Crystal record: Mn5SiP3 (C2/c)

The starting structure is that of Li5SiP3 (Cc), with Li replaced by Mn.

Method
VASP relaxed the atoms and the lattice in PBE, with PBE PAW potentials (Si, P, Mn_pv), a 520 eV cutoff, Gaussian smearing of 0.1 eV and 5×5×4 k-points along the computed cell's own vectors. The spins are collinear and spin–orbit coupling is left out, so no moment has an orbital part. An atom's moment is the part within a sphere round it, so the atoms' moments needn't add up to the cell's. In a test, such moments on V to Ni lay typically 0.2 to 0.4 μB from measured ordered moments. In a test, a search of spin orders like the one below ended with antiparallel spins for three in four known antiferromagnets, and with parallel ones for seven in eight ferromagnets.

Computing times, on virtual CPUs of a shared server
Method | k-points | Work | Runs | Total CPU time
PBE (VASP) | 5×5×4 | 1 cell of 18 atoms, relaxed | 7 | 11 h
A total includes any relaxation, mostly from another method's geometry, and further runs for band edges, spin states, other properties or references, whose cells and meshes can differ.

A machine-learned potential finds that the relaxed structure, once disturbed, distorts and gains about 14 meV per atom or more. The PBE formation energy is against the pure elements, each relaxed by the same method, and has no fitted corrections. In a test on known compounds, such values lay typically 0.05 eV per atom from measured enthalpies, and over 0.18 in one case of ten. It doesn't show whether the crystal is stable against other compounds.

Results
Property | Method and value
Net spin moment of the 18-atom cell | PBE gives 14.96 μB
Formation energy | PBE gives −0.240 eV/atom
Volume | PBE gives 12.76 Å³ per atom

In PBE the state given has parallel spins, and no gap or one of under 0.1 eV. Its spins started with sizes of 4 μB on Mn. The crystal was first relaxed from a start with parallel spins, and two other patterns of signs were then tried at that geometry. The first state is the one given. The nearest other had antiparallel spins that cancel, and lay 22 meV per atom of Mn above it. An order that wasn't tried may lie lower. The relaxation kept the symmetry of the atoms and their starting spins. Any distortions of under 0.02 Å were then averaged out. The crystal started in the space group Cc and ended in C2/c.

Structure
The crystal is monoclinic, C2/c (No. 15), with a = 12.439 Å, b = 5.482 Å, c = 7.108 Å, β = 108.6°. These and the sites are of the conventional cell, and the computed one has 18 atoms.

Element | Site | Position | Spin moment in PBE (μB)
Si | 4e | 0, 0.2149, 1/4 | −0.05
P | 4b | 0, 1/2, 0 | −0.07
P | 8f | 0.3021, 0.4396, 0.1394 | −0.08
Mn | 8f | 0.1438, 0.2263, 0.1122 | 0.64
Mn | 4e | 0, 0.2098, 3/4 | 2.31
Mn | 8f | 0.1610, 0.7396, 0.0606 | 2.03